Relaxed structures: WSe2

The amount of Br in strained WSe2 was varied, by putting it in place of one Se atom in cells of 24 and 6 atoms. In each cell the atoms and the lattice normal to the strained plane relaxed.

Br substituting for Se in WSe2 (P63/mmc), under +1% of biaxial strain in the (0001) plane, 6.25% Br, spin-polarized, relaxed in PBE+D3(BJ) (GPAW):
{"group": "P3m1", "cell": {"a": 6.62, "c": 12.736}, "sites": [["Br", "1a", 0, 0, 0.8888], ["Se", "1a", 0, 0, 0.6193], ["Se", "1c", "2/3", "1/3", 0.1185], ["Se", "1c", "2/3", "1/3", 0.3819], ["Se", "3d", 0.0017, 0.5008, 0.6166], ["Se", "3d", 0.1666, 0.3332, 0.3817], ["Se", "3d", 0.1668, 0.3337, 0.1188], ["Se", "3d", 0.5006, 0.0012, 0.8814], ["W", "1a", 0, 0, 0.2501], ["W", "1c", "2/3", "1/3", 0.749], ["W", "3d", 0.1692, 0.3383, 0.7487], ["W", "3d", 0.5002, 0.0004, 0.2502]]}

Br substituting for Se in WSe2 (P63/mmc), under +1% of biaxial strain in the (0001) plane, 25% Br, relaxed in PBE+D3(BJ) (GPAW):
6
Lattice="3.3101 0 0 -1.6551 2.8666 0 0 0 13.1132" pbc="T T T"
Se 1.655 0.956 1.648
W 0 1.911 3.323
Se 1.655 0.956 4.998
Se 0 1.911 8.053
W 1.655 0.956 9.696
Br 0 1.911 11.621
